Relaxed structures: Mo2V2S7Se

In Mo2V2S7Se, one Mo atom in 4 (next to 5 S and 1 Se) was replaced by Ta, W or Bi. All runs used one cell of 24 atoms, in which the atoms and the lattice relaxed.

Mo2V2S7Se (P1), relaxed in r2SCAN+D3(BJ) (our DFT code):
24
Lattice="0.0007 -6.3662 0.0001 1.1213 3.1831 -5.4131 11.2946 -1.5928 5.1485" pbc="T T T"
S 2.481 -1.592 -4.233
S 2.48 1.591 -4.234
Mo 3.779 -3.183 -3.012
Mo 3.779 0 -3.012
S 8.13 -3.184 -2.05
S 8.129 -0.001 -2.05
Se 1.774 -3.183 -1.491
Se 1.773 0 -1.491
S 4.794 -3.183 -0.854
S 4.794 0 -0.854
V 3.21 -4.775 -0.264
V 3.21 -1.592 -0.264
V 9.239 -3.184 0.043
V 9.239 -0.001 0.043
S 7.608 -4.776 0.587
S 7.608 -1.593 0.587
S 10.517 -4.776 1.192
S 10.516 -1.593 1.192
S 4.336 -4.775 1.801
S 4.335 -1.592 1.801
Mo 8.68 -4.776 2.721
Mo 8.679 -1.593 2.721
S 9.955 -6.367 3.974
S 9.954 -3.184 3.974

Mo2V2S7Se (P1), relaxed in rVV10 (our DFT code):
24
Lattice="0.0013 -6.4611 0.0002 1.1384 3.2305 -5.4928 11.4046 -1.6177 5.2108" pbc="T T T"
S 2.505 -1.616 -4.302
S 2.504 1.614 -4.302
Mo 3.824 -3.231 -3.065
Mo 3.824 -0.001 -3.065
S 8.207 -3.233 -2.089
S 8.206 -0.002 -2.089
Se 1.779 -3.231 -1.523
Se 1.778 -0.001 -1.523
S 4.851 -3.231 -0.874
S 4.85 0 -0.874
V 3.247 -4.846 -0.269
V 3.246 -1.616 -0.269
V 9.335 -3.232 0.033
V 9.334 -0.002 0.033
S 7.679 -4.848 0.589
S 7.678 -1.617 0.589
S 10.628 -4.848 1.203
S 10.628 -1.617 1.203
S 4.39 -4.846 1.824
S 4.389 -1.616 1.824
Mo 8.765 -4.848 2.756
Mo 8.764 -1.617 2.756
S 10.06 -6.463 4.025
S 10.06 -3.232 4.025

Mo2V2S7Se (P1), relaxed in HSE06+D3(BJ) (our DFT code):
24
Lattice="0.0033 -6.2448 0.0007 1.0995 3.1224 -5.3037 10.8908 -1.5676 5.0032" pbc="T T T"
S 2.366 -1.563 -4.165
S 2.364 1.559 -4.166
Mo 3.652 -3.124 -2.94
Mo 3.651 -0.001 -2.941
S 7.817 -3.128 -2.039
S 7.816 -0.005 -2.04
Se 1.654 -3.124 -1.473
Se 1.652 -0.002 -1.473
S 4.686 -3.123 -0.829
S 4.684 -0.001 -0.829
V 3.103 -4.685 -0.294
V 3.102 -1.563 -0.294
V 8.929 -3.127 0.02
V 8.927 -0.005 0.02
S 7.305 -4.689 0.531
S 7.304 -1.567 0.53
S 10.212 -4.688 1.138
S 10.211 -1.565 1.138
S 4.217 -4.684 1.753
S 4.216 -1.562 1.753
Mo 8.381 -4.688 2.627
Mo 8.379 -1.566 2.627
S 9.649 -6.249 3.874
S 9.648 -3.127 3.873

Mo2V2S7Se (P1), relaxed in LDA (CP2K):
24
Lattice="0.0011 -6.2745 0.0002 1.105 3.1372 -5.3299 10.9284 -1.5708 5.027" pbc="T T T"
S 2.37 -1.569 -4.19
S 2.37 1.568 -4.19
Mo 3.677 -3.138 -2.98
Mo 3.676 0 -2.98
S 7.828 -0.002 -2.05
S 7.829 -3.139 -2.05
Se 1.676 -3.138 -1.479
Se 1.675 -0.001 -1.479
S 4.699 -3.138 -0.84
S 4.698 0 -0.841
V 3.115 -4.706 -0.26
V 3.114 -1.569 -0.26
V 8.955 -3.139 -0.003
V 8.955 -0.002 -0.003
S 7.328 -4.708 0.536
S 7.327 -1.571 0.536
S 10.228 -4.707 1.142
S 10.228 -1.57 1.142
S 4.253 -4.706 1.761
S 4.252 -1.569 1.761
Mo 8.399 -4.708 2.655
Mo 8.398 -1.57 2.655
S 9.682 -6.276 3.892
S 9.682 -3.139 3.892

Ta substituting for Mo (next to 5 S and 1 Se) in Mo2V2S7Se (P1), 1 in 4, spin-polarized, relaxed in r2SCAN+D3(BJ) (our DFT code):
24
Lattice="-0.0003 -6.4111 -0.0001 1.1328 3.2055 -5.4551 11.3453 -1.602 5.1762" pbc="T T T"
S 2.49 -1.584 -4.268
S 2.489 1.584 -4.268
Ta 3.806 -3.205 -3.022
Mo 3.793 0.001 -3.027
S 8.188 -3.205 -2.079
S 8.188 0 -2.08
Se 1.756 -3.205 -1.496
Se 1.785 0 -1.518
S 4.825 0 -0.881
S 4.846 -3.205 -0.846
V 3.223 -4.809 -0.273
V 3.223 -1.601 -0.273
V 9.281 -3.205 0.037
V 9.281 0 0.037
S 7.653 -4.809 0.588
S 7.653 -1.602 0.588
S 10.559 -4.808 1.192
S 10.559 -1.602 1.192
S 4.36 -4.784 1.806
S 4.36 -1.627 1.806
Mo 8.72 -4.808 2.733
Mo 8.72 -1.602 2.733
S 9.989 -6.411 3.985
S 9.989 -3.205 3.985

Ta substituting for Mo (next to 5 S and 1 Se) in Mo2V2S7Se (P1), 1 in 4, spin-polarized, relaxed in rVV10 (our DFT code):
24
Lattice="0.0013 -6.5022 0.0002 1.1448 3.2511 -5.5232 11.4172 -1.6279 5.2289" pbc="T T T"
S 2.497 -1.615 -4.342
S 2.497 1.613 -4.342
Ta 3.844 -3.252 -3.087
Mo 3.827 -0.001 -3.106
S 8.231 -3.253 -2.1
S 8.229 -0.002 -2.101
Se 1.764 -3.252 -1.523
Se 1.794 -0.001 -1.546
S 4.872 -3.252 -0.867
S 4.849 -0.001 -0.902
V 3.246 -4.869 -0.261
V 3.245 -1.634 -0.261
V 9.349 -3.253 0.031
V 9.347 -0.001 0.03
S 7.697 -4.879 0.593
S 7.697 -1.627 0.593
S 10.636 -4.878 1.205
S 10.635 -1.627 1.205
S 4.411 -4.859 1.818
S 4.411 -1.644 1.818
Mo 8.777 -4.879 2.769
Mo 8.776 -1.627 2.768
S 10.066 -6.504 4.04
S 10.064 -3.252 4.04

Ta substituting for Mo (next to 5 S and 1 Se) in Mo2V2S7Se (P1), 1 in 4, spin-polarized, relaxed in HSE06+D3(BJ) (our DFT code) (doubtful):
24
Lattice="0.001 -6.2917 0.0002 1.1098 3.1459 -5.358 11.0006 -1.5748 5.0587" pbc="T T T"
S 2.371 -1.549 -4.199
S 2.371 1.548 -4.199
Ta 3.698 -3.146 -2.967
Mo 3.68 0 -2.965
S 7.915 -3.147 -2.071
S 7.914 -0.002 -2.07
Se 1.656 -3.147 -1.468
Se 1.688 0 -1.496
S 4.728 0 -0.863
S 4.751 -3.146 -0.818
V 3.126 -4.722 -0.272
V 3.126 -1.57 -0.272
V 9.007 -3.148 0.028
V 9.009 -0.001 0.028
S 7.379 -4.722 0.542
S 7.378 -1.573 0.541
S 10.305 -4.72 1.149
S 10.304 -1.574 1.149
S 4.273 -4.686 1.779
S 4.273 -1.606 1.779
Mo 8.464 -4.72 2.646
Mo 8.462 -1.574 2.645
S 9.73 -6.295 3.893
S 9.73 -3.146 3.893

W substituting for Mo (next to 5 S and 1 Se) in Mo2V2S7Se (P1), 1 in 4, relaxed in r2SCAN+D3(BJ) (our DFT code):
24
Lattice="0.0006 -6.3663 0.0001 1.1223 3.1832 -5.4146 11.309 -1.5928 5.1508" pbc="T T T"
S 2.489 -1.595 -4.235
S 2.488 1.594 -4.235
W 3.785 -3.183 -3.012
Mo 3.779 0 -2.999
S 8.142 -3.184 -2.047
S 8.141 -0.001 -2.047
Se 1.777 -3.184 -1.496
Se 1.765 0 -1.495
S 4.801 -3.183 -0.86
S 4.81 0 -0.853
V 3.214 -4.787 -0.278
V 3.214 -1.58 -0.278
V 9.25 -3.185 0.046
V 9.25 0 0.046
S 7.619 -4.776 0.591
S 7.62 -1.593 0.591
S 10.528 -4.776 1.196
S 10.527 -1.592 1.196
S 4.336 -4.776 1.8
S 4.336 -1.59 1.8
Mo 8.691 -4.776 2.725
Mo 8.69 -1.593 2.726
S 9.966 -6.367 3.979
S 9.965 -3.184 3.979

W substituting for Mo (next to 5 S and 1 Se) in Mo2V2S7Se (P1), 1 in 4, relaxed in rVV10 (our DFT code):
24
Lattice="0.0011 -6.4614 0.0002 1.1395 3.2307 -5.4934 11.4137 -1.6175 5.2111" pbc="T T T"
S 2.511 -1.62 -4.304
S 2.51 1.618 -4.304
W 3.83 -3.231 -3.064
Mo 3.824 -0.001 -3.056
S 8.214 -3.232 -2.086
S 8.214 -0.002 -2.086
Se 1.779 -3.232 -1.528
Se 1.772 -0.001 -1.527
S 4.859 -3.231 -0.88
S 4.862 -0.001 -0.874
V 3.249 -4.854 -0.283
V 3.249 -1.609 -0.283
V 9.341 -3.232 0.036
V 9.341 -0.001 0.036
S 7.686 -4.847 0.592
S 7.686 -1.617 0.592
S 10.635 -4.847 1.207
S 10.634 -1.616 1.206
S 4.391 -4.849 1.822
S 4.39 -1.613 1.822
Mo 8.772 -4.847 2.759
Mo 8.771 -1.617 2.759
S 10.067 -6.462 4.029
S 10.066 -3.232 4.028

W substituting for Mo (next to 5 S and 1 Se) in Mo2V2S7Se (P1), 1 in 4, relaxed in HSE06+D3(BJ) (our DFT code):
24
Lattice="-0.0038 -6.2361 -0.0006 1.0986 3.1182 -5.2985 10.9445 -1.5518 5.0194" pbc="T T T"
S 2.373 -1.543 -4.162
S 2.374 1.542 -4.162
W 3.67 -3.12 -2.98
Mo 3.655 -0.001 -2.889
S 7.845 -3.092 -2.015
S 7.848 -0.006 -2.016
Se 1.696 -3.118 -1.472
Se 1.612 -0.001 -1.476
S 4.673 -3.12 -0.837
S 4.764 -0.004 -0.819
V 3.114 -4.758 -0.311
V 3.115 -1.482 -0.309
V 8.956 -3.171 0.048
V 8.959 0.071 0.05
S 7.291 -4.666 0.544
S 7.363 -1.549 0.56
S 10.287 -4.669 1.167
S 10.216 -1.551 1.155
S 4.233 -4.66 1.747
S 4.236 -1.582 1.747
Mo 8.419 -4.668 2.613
Mo 8.406 -1.55 2.681
S 9.683 -6.212 3.891
S 9.685 -3.126 3.89

Bi substituting for Mo (next to 5 S and 1 Se) in Mo2V2S7Se (P1), 1 in 4, relaxed in r2SCAN+D3(BJ) (our DFT code):
24
Lattice="0 -6.564 -0.0002 1.1459 3.2818 -5.5564 11.2771 -1.6407 5.2303" pbc="T T T"
S 2.449 -1.508 -4.459
S 2.449 1.507 -4.458
Mo 3.761 0 -3.199
Bi 3.88 -3.282 -3.043
S 8.17 -3.281 -2.136
S 8.177 0 -2.129
Se 1.811 0 -1.546
Se 1.652 -3.283 -1.395
S 4.73 0 -0.931
S 4.86 -3.282 -0.677
V 3.179 -4.847 -0.244
V 3.178 -1.718 -0.244
V 9.242 -3.281 0.001
V 9.251 0 0.003
S 7.642 -4.926 0.58
S 7.64 -1.637 0.578
S 10.496 -4.921 1.173
S 10.495 -1.642 1.173
S 4.42 -4.755 1.748
S 4.42 -1.809 1.748
Mo 8.673 -4.922 2.756
Mo 8.671 -1.641 2.753
S 9.914 -6.567 4.017
S 9.919 -3.278 4.016

Bi substituting for Mo (next to 5 S and 1 Se) in Mo2V2S7Se (P1), 1 in 4, relaxed in rVV10 (our DFT code):
24
Lattice="0.0002 -6.6722 0.0001 1.1623 3.3361 -5.6409 11.3366 -1.6683 5.2886" pbc="T T T"
S 2.461 -1.525 -4.542
S 2.461 1.523 -4.542
Mo 3.792 -0.001 -3.253
Bi 3.908 -3.337 -3.099
S 8.206 -3.335 -2.181
S 8.215 0 -2.173
Se 1.807 -0.001 -1.581
Se 1.633 -3.337 -1.414
S 4.774 -0.001 -0.953
S 4.906 -3.337 -0.688
V 3.212 -4.932 -0.256
V 3.212 -1.742 -0.256
V 9.297 -3.335 -0.014
V 9.309 0 -0.011
S 7.676 -5.009 0.577
S 7.672 -1.663 0.573
S 10.569 -5.002 1.179
S 10.564 -1.67 1.179
S 4.466 -4.83 1.767
S 4.466 -1.843 1.767
Mo 8.717 -5.004 2.786
Mo 8.713 -1.668 2.782
S 9.974 -6.677 4.063
S 9.98 -3.33 4.062

Bi substituting for Mo (next to 5 S and 1 Se) in Mo2V2S7Se (P1), 1 in 4, relaxed in HSE06+D3(BJ) (our DFT code):
24
Lattice="-0.002 -6.4261 0.0008 1.1282 3.214 -5.455 10.8919 -1.6035 5.0932" pbc="T T T"
S 2.335 -1.483 -4.395
S 2.336 1.483 -4.396
Mo 3.643 -0.001 -3.152
Bi 3.777 -3.213 -2.981
S 7.866 -3.217 -2.128
S 7.877 0.016 -2.122
Se 1.712 0 -1.525
Se 1.551 -3.213 -1.385
S 4.608 -0.002 -0.914
S 4.748 -3.216 -0.652
V 3.062 -4.742 -0.243
V 3.062 -1.688 -0.244
V 8.943 -3.17 -0.029
V 8.954 -0.032 -0.024
S 7.369 -4.819 0.526
S 7.328 -1.594 0.514
S 10.183 -4.813 1.115
S 10.223 -1.604 1.121
S 4.316 -4.651 1.707
S 4.315 -1.779 1.706
Mo 8.385 -1.602 2.641
Mo 8.38 -4.815 2.687
S 9.619 -6.438 3.922
S 9.625 -3.193 3.917

Bi substituting for Mo (next to 5 S and 1 Se) in Mo2V2S7Se (P1), 1 in 4, relaxed in LDA (CP2K):
24
Lattice="0.0003 -6.4668 0 1.121 3.2334 -5.4553 10.8708 -1.617 5.1016" pbc="T T T"
S 2.319 -1.46 -4.424
S 2.319 1.459 -4.424
Mo 3.66 -0.001 -3.131
Bi 3.702 -3.234 -3.001
S 7.827 -3.232 -2.118
S 7.834 0 -2.111
Se 1.714 -0.001 -1.525
Se 1.504 -3.234 -1.337
S 4.642 -0.001 -0.909
S 4.753 -3.234 -0.646
V 3.103 -4.8 -0.258
V 3.103 -1.669 -0.258
V 8.92 -3.233 -0.033
V 8.93 0 -0.029
S 7.326 -4.854 0.537
S 7.322 -1.612 0.532
S 10.17 -4.848 1.128
S 10.167 -1.618 1.127
S 4.335 -4.686 1.703
S 4.335 -1.782 1.703
Mo 8.357 -4.85 2.689
Mo 8.351 -1.616 2.684
S 9.603 -6.473 3.93
S 9.606 -3.226 3.929
